Relaxed structures: BaLaAlS4

In BaLaAlS4, one Al atom in 4 was replaced by Si or Sn. All runs used one cell of 28 atoms, in which the atoms and the lattice relaxed.

BaLaAlS4 (P21/m), relaxed in r2SCAN+D3(BJ):
{"group": "P2_1/m", "cell": {"a": 6.646, "b": 6.655, "c": 8.517, "beta": 108.05}, "sites": [["Al", "2e", 0.2764, 0.25, 0.1879], ["Ba", "2e", 0.2321, 0.75, 0.4328], ["La", "2e", 0.2744, 0.75, 0.9472], ["S", "2e", 0.0814, 0.25, 0.3581], ["S", "2e", 0.0818, 0.25, 0.9234], ["S", "4f", 0.496, 0.0056, 0.7649]]}

BaLaAlS4 (P21/m), relaxed in HSE06:
{"group": "P2_1/m", "cell": {"a": 6.697, "b": 6.705, "c": 8.531, "beta": 107.68}, "sites": [["Al", "2e", 0.2711, 0.25, 0.185], ["Ba", "2e", 0.2327, 0.75, 0.4324], ["La", "2e", 0.2754, 0.75, 0.9473], ["S", "2e", 0.076, 0.25, 0.355], ["S", "2e", 0.0767, 0.25, 0.9224], ["S", "4f", 0.4983, 0.5035, 0.2322]]}

Si substituting for Al in BaLaAlS4 (P21/m), 1 in 4, relaxed in r2SCAN:
28
Lattice="4.1331 0 8.0984 -6.7207 6.6624 -0.017 -6.7207 -6.6624 -0.017" pbc="T T T"
La -8.682 -1.577 0.436
S -7.512 -4.997 0.5
La -1.961 -1.754 0.453
S -7.538 1.666 0.613
Al -5.344 -1.648 1.499
Al -5.344 4.979 1.499
S -3.985 -3.373 1.899
S -10.705 0.042 1.882
S -3.937 0.037 1.885
S -3.937 3.294 1.885
S -7.093 -1.664 2.887
S -0.372 -1.667 2.904
Ba -6.285 -4.997 3.465
Ba -6.266 1.666 3.483
Ba -3.03 -1.603 4.564
Ba -3.03 4.934 4.564
S -9.033 1.666 5.23
S -2.201 1.666 5.184
S -5.256 -3.346 6.193
S -5.366 -0.04 6.158
S 1.465 0.014 6.21
S -5.366 3.371 6.158
Al -3.967 1.666 6.544
Si -3.971 -4.997 6.567
S -1.819 -1.593 7.454
S -1.819 4.924 7.454
La -7.298 1.666 7.645
La -0.666 1.666 7.689

Si substituting for Al in BaLaAlS4 (P21/m), 1 in 4, relaxed in PBEsol:
28
Lattice="4.0525 0 7.9931 -6.6141 6.5256 -0.0043 -6.6141 -6.5256 -0.0043" pbc="T T T"
S -7.4 -4.894 0.537
La -1.928 -1.715 0.456
La -8.542 -1.548 0.452
S -7.43 1.631 0.648
Al -5.255 -1.611 1.494
Al -5.255 4.874 1.494
S -3.891 -3.331 1.898
S -10.505 0.068 1.893
S -3.84 0.066 1.882
S -3.84 3.197 1.882
S -6.989 -1.63 2.9
S -0.375 -1.633 2.904
Ba -6.182 -4.894 3.437
Ba -6.158 1.631 3.457
Ba -3.007 -1.572 4.509
Ba -3.007 4.835 4.509
S -2.173 1.631 5.09
S -8.891 1.631 5.153
S -5.217 -3.245 6.117
S -5.33 -0.068 6.082
S 1.397 -0.018 6.121
S -5.33 3.33 6.082
Si -3.928 -4.894 6.49
Al -3.922 1.631 6.469
S -1.794 -1.548 7.338
S -1.794 4.811 7.338
La -7.2 1.631 7.563
La -0.672 1.631 7.587

Si substituting for Al in BaLaAlS4 (P21/m), 1 in 4, relaxed in r2SCAN+D3(BJ):
28
Lattice="4.0892 0 8.0424 -6.6714 6.6034 -0.0055 -6.6714 -6.6034 -0.0055" pbc="T T T"
S -7.479 -4.953 0.514
La -1.942 -1.732 0.456
La -8.614 -1.57 0.45
S -7.492 1.651 0.624
Al -5.295 -1.636 1.51
Al -5.295 4.937 1.51
S -3.937 -3.354 1.909
S -3.894 0.048 1.891
S -10.609 0.052 1.903
S -3.894 3.254 1.891
S -7.034 -1.651 2.902
S -0.363 -1.651 2.907
Ba -6.249 -4.953 3.453
Ba -6.233 1.651 3.474
Ba -3.014 -1.591 4.541
Ba -3.014 4.893 4.541
S -2.204 1.651 5.138
S -8.985 1.651 5.194
S -5.247 -3.304 6.149
S -5.356 -0.051 6.121
S -5.356 3.353 6.121
S 1.425 0.002 6.154
Si -3.966 -4.953 6.521
Al -3.96 1.651 6.502
S -1.801 -1.592 7.408
S -1.801 4.894 7.408
La -7.267 1.651 7.61
La -0.674 1.651 7.638

Si substituting for Al in BaLaAlS4 (P21/m), 1 in 4, relaxed in HSE06:
28
Lattice="4.1363 0 8.0966 -6.7139 6.6514 -0.0231 -6.7139 -6.6514 -0.0231" pbc="T T T"
La -1.967 -1.771 0.448
La -8.681 -1.555 0.425
S -7.471 -4.989 0.492
S -7.523 1.663 0.616
Al -5.352 -1.642 1.48
Al -5.352 4.967 1.48
S -3.994 -3.367 1.884
S -10.708 0.041 1.861
S -3.938 0.034 1.877
S -3.938 3.292 1.877
S -7.099 -1.659 2.868
S -0.385 -1.666 2.891
Ba -6.263 -4.989 3.448
Ba -6.24 1.663 3.478
Ba -3.024 -1.592 4.561
Ba -3.024 4.918 4.561
S -9.011 1.663 5.235
S -2.174 1.663 5.193
S -5.343 -0.039 6.145
S -5.343 3.364 6.145
S -5.246 -3.345 6.201
S 1.467 0.019 6.224
Al -3.943 1.663 6.546
Si -3.953 -4.989 6.572
S -1.828 -1.556 7.438
S -1.828 4.882 7.438
La -7.264 1.663 7.626
La -0.655 1.663 7.693

Sn substituting for Al in BaLaAlS4 (P21/m), 1 in 4, spin-polarized, relaxed in r2SCAN:
28
Lattice="4.1286 0 8.101 -6.8243 6.7739 0.0391 -6.8243 -6.7739 0.0391" pbc="T T T"
La -8.857 -1.684 0.505
La -2.033 -1.703 0.466
S -7.564 -5.08 0.608
S -7.516 1.693 0.715
Al -5.478 -1.731 1.549
Al -5.478 5.118 1.549
S -4.059 -0.016 1.898
S -4.059 3.403 1.898
S -4.056 -3.411 1.965
S -10.88 0.024 2.004
S -7.236 -1.735 2.933
S -0.412 -1.652 2.894
Ba -6.489 -5.08 3.527
Ba -6.194 1.693 3.559
Ba -3.07 -1.658 4.625
Ba -3.07 5.045 4.625
S -8.685 1.693 5.207
S -2.315 1.693 5.246
S -5.757 -3.234 6.297
S 1.067 -0.153 6.257
S -5.407 -0.017 6.306
S -5.407 3.404 6.306
Sn -4.09 -5.08 6.353
Al -4.027 1.693 6.69
S -2.031 -1.798 7.529
S -2.031 5.185 7.529
La -0.705 1.693 7.713
La -7.442 1.693 7.758

Sn substituting for Al in BaLaAlS4 (P21/m), 1 in 4, spin-polarized, relaxed in PBEsol:
28
Lattice="4.0689 0 8.0026 -6.7237 6.626 0.0376 -6.7237 -6.626 0.0376" pbc="T T T"
La -1.997 -1.67 0.468
La -8.721 -1.643 0.505
S -7.454 -4.97 0.649
S -7.424 1.657 0.727
Al -5.39 -1.691 1.531
Al -5.39 5.004 1.531
S -3.963 0.016 1.875
S -3.963 3.297 1.875
S -3.962 -3.363 1.959
S -10.685 0.05 1.997
S -7.135 -1.681 2.929
S -0.411 -1.632 2.892
Ba -6.368 -4.97 3.501
Ba -6.098 1.657 3.514
Ba -3.053 -1.619 4.56
Ba -3.053 4.932 4.56
S -8.567 1.657 5.122
S -2.276 1.657 5.144
S -5.688 -3.139 6.202
S 1.035 -0.174 6.165
S -5.365 -0.045 6.209
S -5.365 3.358 6.209
Sn -4.023 -4.97 6.294
Al -3.977 1.657 6.596
S -1.986 -1.775 7.405
S -1.986 5.088 7.405
La -0.699 1.657 7.605
La -7.334 1.657 7.662

Sn substituting for Al in BaLaAlS4 (P21/m), 1 in 4, spin-polarized, relaxed in r2SCAN+D3(BJ):
28
Lattice="4.0826 0 8.0498 -6.7726 6.7073 0.0513 -6.7726 -6.7073 0.0513" pbc="T T T"
La -8.784 -1.665 0.522
La -2.012 -1.689 0.471
S -7.538 -5.03 0.612
S -7.478 1.677 0.728
Al -5.423 -1.711 1.564
Al -5.423 5.065 1.564
S -4.005 -0.004 1.906
S -4.005 3.357 1.906
S -4.01 -3.391 1.978
S -10.783 0.037 2.029
S -7.172 -1.705 2.949
S -0.4 -1.648 2.898
Ba -6.456 -5.03 3.519
Ba -6.151 1.677 3.552
Ba -3.056 -1.65 4.606
Ba -3.056 5.004 4.606
S -8.64 1.677 5.177
S -2.32 1.677 5.206
S 1.027 -0.163 6.207
Sn -4.089 -5.03 6.301
S -5.745 -3.191 6.258
S -5.398 -0.028 6.27
S -5.398 3.382 6.27
Al -4.022 1.677 6.652
S -2.008 -1.786 7.492
S -2.008 5.14 7.492
La -7.41 1.677 7.728
La -0.714 1.677 7.67

Sn substituting for Al in BaLaAlS4 (P21/m), 1 in 4, spin-polarized, relaxed in HSE06:
28
Lattice="4.1404 0 8.0939 -6.8231 6.7735 0.0285 -6.8231 -6.7735 0.0285" pbc="T T T"
La -8.863 -1.69 0.49
La -2.04 -1.697 0.462
S -7.54 -5.08 0.599
S -7.495 1.693 0.71
Al -5.491 -1.734 1.526
Al -5.491 5.121 1.526
S -4.058 -3.404 1.942
S -4.073 -0.02 1.883
S -4.073 3.407 1.883
S -10.881 0.017 1.971
S -7.248 -1.753 2.908
S -0.425 -1.634 2.879
Ba -6.474 -5.08 3.508
Ba -6.191 1.693 3.544
Ba -3.062 -1.643 4.613
Ba -3.062 5.03 4.613
S -8.663 1.693 5.196
S -2.288 1.693 5.244
Sn -4.065 -5.08 6.349
S -5.735 -3.242 6.29
S 1.088 -0.144 6.262
S -5.384 -0.013 6.296
S -5.384 3.4 6.296
Al -4 1.693 6.683
S -2.038 -1.801 7.504
S -2.038 5.188 7.504
La -7.42 1.693 7.732
La -0.686 1.693 7.699
